Relaxed structures: Sc2Zn2Sn

In Sc2Zn2Sn, every Sc atom was replaced by Ti, Zr or Hf. Each began in the structure of Sc2Zn2Sn, and the atoms and the lattice relaxed within its symmetry.

Sc2Zn2Sn (Cmmm), relaxed in PBEsol (our DFT code):
{"group": "Cmmm", "cell": {"a": 4.269, "b": 13.453, "c": 3.237}, "sites": [["Sc", "4i", 0, 0.122, 0], ["Sn", "2c", 0, 0.5, 0.5], ["Zn", "4j", 0, 0.2956, 0.5]]}

Sc2Zn2Sn (Cmmm), relaxed in vdW-DF3-opt1 (Quantum ESPRESSO):
{"group": "Cmmm", "cell": {"a": 4.247, "b": 13.4, "c": 3.254}, "sites": [["Sc", "4i", 0, 0.1227, 0], ["Sn", "2c", 0, 0.5, 0.5], ["Zn", "4j", 0, 0.2956, 0.5]]}

Sc2Zn2Sn (Cmmm), relaxed in r2SCAN+rVV10+SOC (our DFT code):
{"group": "Cmmm", "cell": {"a": 4.268, "b": 13.458, "c": 3.289}, "sites": [["Sc", "4i", 0, 0.123, 0], ["Sn", "2c", 0, 0.5, 0.5], ["Zn", "4j", 0, 0.2956, 0.5]]}

Sc2Zn2Sn (Cmmm), relaxed in HSE06 (our DFT code):
{"group": "Cmmm", "cell": {"a": 4.312, "b": 13.598, "c": 3.314}, "sites": [["Sc", "4i", 0, 0.1222, 0], ["Sn", "2c", 0, 0.5, 0.5], ["Zn", "4j", 0, 0.2959, 0.5]]}

Sc2Zn2Sn (Cmmm), relaxed in HSE03 (our DFT code):
{"group": "Cmmm", "cell": {"a": 4.319, "b": 13.621, "c": 3.313}, "sites": [["Sc", "4i", 0, 0.122, 0], ["Sn", "2c", 0, 0.5, 0.5], ["Zn", "4j", 0, 0.2958, 0.5]]}

Ti2Zn2Sn (Cmmm), relaxed in PBEsol (our DFT code):
{"group": "Cmmm", "cell": {"a": 4.169, "b": 12.955, "c": 2.994}, "sites": [["Sn", "2c", 0, 0.5, 0.5], ["Ti", "4i", 0, 0.1165, 0], ["Zn", "4j", 0, 0.2955, 0.5]]}

Ti2Zn2Sn (Cmmm), relaxed in vdW-DF3-opt1 (Quantum ESPRESSO):
{"group": "Cmmm", "cell": {"a": 4.158, "b": 12.921, "c": 2.998}, "sites": [["Sn", "2c", 0, 0.5, 0.5], ["Ti", "4i", 0, 0.1171, 0], ["Zn", "4j", 0, 0.2956, 0.5]]}

Ti2Zn2Sn (Cmmm), relaxed in r2SCAN+rVV10+SOC (our DFT code):
{"group": "Cmmm", "cell": {"a": 4.185, "b": 12.982, "c": 3.007}, "sites": [["Sn", "2c", 0, 0.5, 0.5], ["Ti", "4i", 0, 0.1169, 0], ["Zn", "4j", 0, 0.2955, 0.5]]}

Ti2Zn2Sn (Cmmm), relaxed in HSE06 (our DFT code):
{"group": "Cmmm", "cell": {"a": 4.242, "b": 13.027, "c": 3.005}, "sites": [["Sn", "2c", 0, 0.5, 0.5], ["Ti", "4i", 0, 0.1158, 0], ["Zn", "4j", 0, 0.2956, 0.5]]}

Ti2Zn2Sn (Cmmm), relaxed in HSE03 (our DFT code):
{"group": "Cmmm", "cell": {"a": 4.244, "b": 13.049, "c": 3.01}, "sites": [["Sn", "2c", 0, 0.5, 0.5], ["Ti", "4i", 0, 0.1154, 0], ["Zn", "4j", 0, 0.2955, 0.5]]}

Zr2Zn2Sn (Cmmm), relaxed in PBEsol (our DFT code):
{"group": "Cmmm", "cell": {"a": 4.265, "b": 13.308, "c": 3.233}, "sites": [["Sn", "2c", 0, 0.5, 0.5], ["Zn", "4j", 0, 0.2964, 0.5], ["Zr", "4i", 0, 0.1212, 0]]}

Zr2Zn2Sn (Cmmm), relaxed in vdW-DF3-opt1 (Quantum ESPRESSO):
{"group": "Cmmm", "cell": {"a": 4.26, "b": 13.296, "c": 3.246}, "sites": [["Sn", "2c", 0, 0.5, 0.5], ["Zn", "4j", 0, 0.2964, 0.5], ["Zr", "4i", 0, 0.1217, 0]]}

Zr2Zn2Sn (Cmmm), relaxed in r2SCAN+rVV10+SOC (our DFT code):
{"group": "Cmmm", "cell": {"a": 4.28, "b": 13.346, "c": 3.261}, "sites": [["Sn", "2c", 0, 0.5, 0.5], ["Zn", "4j", 0, 0.2966, 0.5], ["Zr", "4i", 0, 0.122, 0]]}

Zr2Zn2Sn (Cmmm), relaxed in HSE06 (our DFT code):
{"group": "Cmmm", "cell": {"a": 4.332, "b": 13.459, "c": 3.246}, "sites": [["Sn", "2c", 0, 0.5, 0.5], ["Zn", "4j", 0, 0.2962, 0.5], ["Zr", "4i", 0, 0.1205, 0]]}

Zr2Zn2Sn (Cmmm), relaxed in HSE03 (our DFT code):
{"group": "Cmmm", "cell": {"a": 4.335, "b": 13.477, "c": 3.249}, "sites": [["Sn", "2c", 0, 0.5, 0.5], ["Zn", "4j", 0, 0.2962, 0.5], ["Zr", "4i", 0, 0.1203, 0]]}

Hf2Zn2Sn (Cmmm), relaxed in PBEsol (our DFT code):
{"group": "Cmmm", "cell": {"a": 4.246, "b": 13.29, "c": 3.185}, "sites": [["Hf", "4i", 0, 0.1208, 0], ["Sn", "2c", 0, 0.5, 0.5], ["Zn", "4j", 0, 0.2966, 0.5]]}

Hf2Zn2Sn (Cmmm), relaxed in vdW-DF3-opt1 (Quantum ESPRESSO):
{"group": "Cmmm", "cell": {"a": 4.241, "b": 13.274, "c": 3.194}, "sites": [["Hf", "4i", 0, 0.1212, 0], ["Sn", "2c", 0, 0.5, 0.5], ["Zn", "4j", 0, 0.2966, 0.5]]}

Hf2Zn2Sn (Cmmm), relaxed in r2SCAN+rVV10+SOC (our DFT code):
{"group": "Cmmm", "cell": {"a": 4.246, "b": 13.295, "c": 3.205}, "sites": [["Hf", "4i", 0, 0.1215, 0], ["Sn", "2c", 0, 0.5, 0.5], ["Zn", "4j", 0, 0.2968, 0.5]]}

Hf2Zn2Sn (Cmmm), relaxed in HSE06 (our DFT code):
{"group": "Cmmm", "cell": {"a": 4.313, "b": 13.477, "c": 3.207}, "sites": [["Hf", "4i", 0, 0.1201, 0], ["Sn", "2c", 0, 0.5, 0.5], ["Zn", "4j", 0, 0.2965, 0.5]]}

Hf2Zn2Sn (Cmmm), relaxed in HSE03 (our DFT code):
{"group": "Cmmm", "cell": {"a": 4.318, "b": 13.494, "c": 3.208}, "sites": [["Hf", "4i", 0, 0.12, 0], ["Sn", "2c", 0, 0.5, 0.5], ["Zn", "4j", 0, 0.2965, 0.5]]}

Ti2Zn2Sn (Cmmm), held on the lattice of Sc2Zn2Sn, relaxed in r2SCAN (our DFT code):
{"group": "Cmmm", "cell": {"a": 4.281, "b": 13.504, "c": 3.309}, "sites": [["Sn", "2c", 0, 0.5, 0.5], ["Ti", "4i", 0, 0.1187, 0], ["Zn", "4j", 0, 0.2956, 0.5]]}

Ti2Zn2Sn (Cmmm), held on the lattice of Sc2Zn2Sn, relaxed in PBEsol (our DFT code):
{"group": "Cmmm", "cell": {"a": 4.269, "b": 13.453, "c": 3.237}, "sites": [["Sn", "2c", 0, 0.5, 0.5], ["Ti", "4i", 0, 0.1182, 0], ["Zn", "4j", 0, 0.2955, 0.5]]}

Ti2Zn2Sn (Cmmm), held on the lattice of Sc2Zn2Sn, relaxed in vdW-DF3-opt1 (Quantum ESPRESSO):
{"group": "Cmmm", "cell": {"a": 4.246, "b": 13.399, "c": 3.255}, "sites": [["Sn", "2c", 0, 0.5, 0.5], ["Ti", "4i", 0, 0.119, 0], ["Zn", "4j", 0, 0.2955, 0.5]]}

Ti2Zn2Sn (Cmmm), held on the lattice of Sc2Zn2Sn, relaxed in r2SCAN+rVV10+SOC (our DFT code):
{"group": "Cmmm", "cell": {"a": 4.268, "b": 13.458, "c": 3.289}, "sites": [["Sn", "2c", 0, 0.5, 0.5], ["Ti", "4i", 0, 0.1187, 0], ["Zn", "4j", 0, 0.2957, 0.5]]}

Ti2Zn2Sn (Cmmm), held on the lattice of Sc2Zn2Sn, relaxed in HSE06 (our DFT code):
{"group": "Cmmm", "cell": {"a": 4.312, "b": 13.597, "c": 3.314}, "sites": [["Sn", "2c", 0, 0.5, 0.5], ["Ti", "4i", 0, 0.1143, 0], ["Zn", "4j", 0, 0.2958, 0.5]]}

Ti2Zn2Sn (Cmmm), held on the lattice of Sc2Zn2Sn, relaxed in HSE03 (our DFT code):
{"group": "Cmmm", "cell": {"a": 4.319, "b": 13.621, "c": 3.312}, "sites": [["Sn", "2c", 0, 0.5, 0.5], ["Ti", "4i", 0, 0.1142, 0], ["Zn", "4j", 0, 0.2957, 0.5]]}
